Relaxed structures: AlTaO4

Films of AlTaO4 with (001) faces were cut to different thicknesses. Each has the bulk's composition, and bare surfaces. The in-plane lattice was held at the bulk's, and all atoms relaxed.

The (001) surface of AlTaO4 (C2/m), 6.1 Å film, relaxed in PBEsol:
12
Lattice="6.3647 0 0 -1.1236 3.6111 0 0 0 17.4876" pbc="T T F"
O 4.349 3.333 6.444
O 2.772 0.862 6.6
O 0.718 2.204 6.647
Al 2.641 2.802 6.863
Ta 0.803 0.25 7.03
O 2.682 2.815 8.667
O 0.682 0.212 8.82
Ta 2.561 2.777 10.457
Al 0.724 0.225 10.624
O 2.647 0.823 10.841
O 0.593 2.165 10.887
O 4.256 3.305 11.043

The (001) surface of AlTaO4 (C2/m), 12.3 Å film, relaxed in PBEsol:
24
Lattice="6.3647 0 0 -1.1236 3.6111 0 0 0 23.6353" pbc="T T F"
O 4.353 3.335 6.441
O 2.748 0.855 6.556
O 0.704 2.199 6.693
Al 2.632 2.799 6.821
Ta 0.792 0.246 7.067
O 2.701 2.821 8.614
O 0.665 0.207 8.865
Ta 2.564 2.778 10.41
O 2.657 0.827 10.587
Al 0.793 0.247 10.695
O 0.58 2.161 10.938
O 4.287 3.314 10.983
O 0.907 0.282 12.698
O 2.441 2.74 12.653
Al 0.695 2.196 12.94
O 5.195 1.616 13.048
Ta 4.164 3.276 13.225
O 0.822 2.236 14.77
O 4.027 3.233 15.022
Ta 0.695 2.197 16.568
Al 4.096 3.255 16.814
O 0.784 0.244 16.942
O 5.104 1.588 17.079
O 2.376 2.72 17.194

The (001) surface of AlTaO4 (C2/m), 18.4 Å film, relaxed in PBEsol:
36
Lattice="6.3647 0 0 -1.1236 3.6111 0 0 0 29.7829" pbc="T T F"
O 4.353 3.335 6.439
O 2.748 0.855 6.557
O 0.704 2.199 6.693
Al 2.632 2.799 6.822
Ta 0.792 0.246 7.066
O 2.703 2.822 8.615
O 0.663 0.206 8.864
Ta 2.567 2.779 10.412
O 2.655 0.826 10.587
Al 0.788 0.245 10.693
O 0.577 2.16 10.936
O 4.286 3.314 10.986
O 0.897 0.279 12.69
O 2.443 2.74 12.653
Al 0.69 2.195 12.918
O 5.186 1.614 13.06
Ta 4.159 3.274 13.246
O 0.829 2.238 14.735
O 4.022 3.232 15.048
Ta 0.692 2.196 16.537
O 0.789 0.246 16.723
Al 4.161 3.275 16.865
O 5.078 1.58 17.093
O 2.409 2.73 17.13
O 0.565 2.156 18.797
O 4.274 3.31 18.847
Al 5.187 1.614 19.09
O 3.32 1.033 19.196
Ta 2.285 2.691 19.371
O 5.312 1.653 20.919
O 2.148 2.649 21.168
Ta 5.183 1.613 22.717
Al 2.219 2.671 22.961
O 4.147 3.271 23.09
O 3.227 1.004 23.226
O 0.498 2.135 23.344
